Magnetic moments of Eu2InGaO5 (Ima2)

The starting structure is that of Ba2In2O5 (Ima2), with Ba replaced by Eu, and the In on one of its sites replaced by Ga.

Method
VASP relaxed the atoms and the lattice in PBE+U, with PBE PAW potentials (O, Ga_d, In_d, Eu), a 520 eV cutoff, Gaussian smearing of 0.05 eV, U = 6 eV on Eu f and 4×4×4 k-points along the computed cell's own vectors. The spins are collinear and spin–orbit coupling is left out, so no moment has an orbital part. An atom's moment is the part within a sphere round it, so the atoms' moments needn't add up to the cell's. In a test, a search of spin orders like the one below ended with antiparallel spins for three in four known antiferromagnets, and with parallel ones for seven in eight ferromagnets.

Computing times, on virtual CPUs of a shared server
Method | k-points | Work | Runs | Total CPU time
PBE+U (VASP) | 4×4×4 | 1 cell of 18 atoms, relaxed | 6 | 14 h
A total includes any relaxation, mostly from another method's geometry, and further runs for band edges, spin states, other properties or references, whose cells and meshes can differ.

The PBE+U formation energy is against the pure elements, each relaxed by the same method. It includes the fitted corrections of Wang et al. (2021) that the Materials Project uses: −0.687 eV for each O. In a test on known compounds, such values lay typically 0.05 eV per atom from measured enthalpies, and over 0.18 in one case of ten. It doesn't show whether the crystal is stable against other compounds.

Results
Net spin moment of the 18-atom cell: PBE+U gives 28.00 μB
Formation energy: PBE+U gives −2.593 eV/atom
Volume: PBE+U gives 15.09 Å³ per atom

In PBE+U the state given has parallel spins, and no gap or one of under 0.1 eV. Its spins started with sizes of 7 μB on Eu. The crystal was first relaxed from a start with parallel spins, and two other patterns of signs were then tried at that geometry. The first state is the one given. The nearest other had antiparallel spins that cancel, and lay within 1 meV per atom of Eu of it, above or below. So small a difference leaves the true order open. The relaxation kept the symmetry of the atoms and their starting spins. Any distortions of under 0.02 Å were then averaged out.

Structure
The crystal is orthorhombic (Ima2). Its 18-atom cell in extended XYZ format, in Å:
18
Lattice="0 0 5.8208 0 6.097 0 -7.6545 3.0485 2.9104" pbc="T T T"
O -3.827 4 6.821
O -3.827 5.146 3.91
O -5.393 6.56 6.159
O -2.262 2.585 3.248
O -5.393 2.585 3.248
O -2.262 6.56 6.159
O -0.244 4.62 4.433
O -7.41 4.525 7.344
O -7.41 4.62 4.433
O -0.244 4.525 1.523
Ga -3.827 3.499 2.885
Ga -3.827 5.647 5.796
In 0 3.049 3.022
In 0 0 0.111
Eu -5.917 6.242 2.971
Eu -1.737 2.904 5.881
Eu -5.917 2.904 5.881
Eu -1.737 6.242 2.971

Spin moments in μB, in the same order of atoms:
PBE+U: −0.02 −0.02 −0.02 −0.02 −0.02 −0.02 −0.03 −0.03 −0.03 −0.03 0.00 0.00 0.01 0.01 6.73 6.73 6.73 6.73